Relaxed structures: GeSiN2O

The amount of S in GeSiN2O was varied, by putting it in place of one N atom (next to 1 Ge and 2 Si) in cells of 30, 20 and 10 atoms. In each cell the atoms and the lattice relaxed.

S substituting for N (next to 1 Ge and 2 Si) in GeSiN2O (Cm), 8.33% S, spin-polarized, relaxed in PBEsol (GPAW):
30
Lattice="2.9783 -4.6225 5.0299 2.8467 4.5862 5.0701 -5.7626 0.1022 5.0148" pbc="T T T"
S 2.045 -3.012 3.532
O 1.103 0.101 3.453
Si 0.872 1.716 3.83
Si 0.668 -1.369 4.007
N 0.783 1.888 5.559
N 0.731 -1.63 5.686
O -1.616 0.072 6.215
Ge 2.128 -2.892 6.267
Ge -0.848 1.673 6.402
Ge 1.989 3.014 6.412
Ge -0.909 -1.556 6.477
N 2.35 -2.411 8.112
N -0.536 -2.025 8.238
N -0.682 2.048 8.218
N 2.121 2.637 8.237
N -3.518 2.71 8.192
O 1.183 0.082 8.519
Si 1.047 -1.525 8.865
Si 0.865 1.646 8.932
Si -1.961 3.017 8.906
Si -1.582 -3.11 9.056
N 0.98 -1.783 10.586
N 0.771 1.901 10.641
N -2.142 2.786 10.604
N -1.771 -2.893 10.737
O -1.437 -0.065 10.885
O 4.285 0.016 11.279
Ge -0.925 1.594 11.331
Ge -0.669 -1.596 11.399
O 1.463 -0.049 13.583

S substituting for N (next to 1 Ge and 2 Si) in GeSiN2O (Cm), 12.5% S, relaxed in PBEsol (GPAW):
20
Lattice="-5.7828 0.1038 -0.0227 -2.7872 -4.5661 5.0991 -2.9559 4.7581 5.1802" pbc="T T T"
O -1.551 0.081 1.151
N -6.434 2.285 3.223
N -3.54 2.724 3.244
S -3.729 -2.888 3.345
N -6.446 -1.854 3.267
O -4.641 0.218 3.526
Si -4.886 1.829 3.936
Si -7.755 3.206 3.94
Si -7.463 -2.981 4.074
Si -5.027 -1.271 4.065
N -7.923 2.946 5.644
N -7.72 -2.696 5.75
N -4.898 -1.582 5.75
N -4.985 2.012 5.655
O -7.358 0.064 6.085
Ge -6.705 1.722 6.254
Ge -3.67 -2.844 6.519
Ge -6.563 -1.478 6.541
Ge -3.797 3.182 6.554
O -10.188 0.239 8.742

S substituting for N (next to 1 Ge and 2 Si) in GeSiN2O (Cm), 25% S, relaxed in PBEsol (GPAW):
10
Lattice="-0.0094 0.1017 5.1298 3.355 -4.7817 -0.0997 2.944 4.5337 0.0871" pbc="T T T"
N 4.337 -3.069 0.567
N 3.752 2.716 0.641
Ge 2.343 -3.067 0.946
O 4.691 -0.257 1.04
Ge 2.11 2.943 1.448
N 2.303 2.65 3.296
S 2.371 -2.827 3.35
O 1.276 0.111 3.54
Si 1.148 1.657 4.113
Si 3.765 3.141 4.104
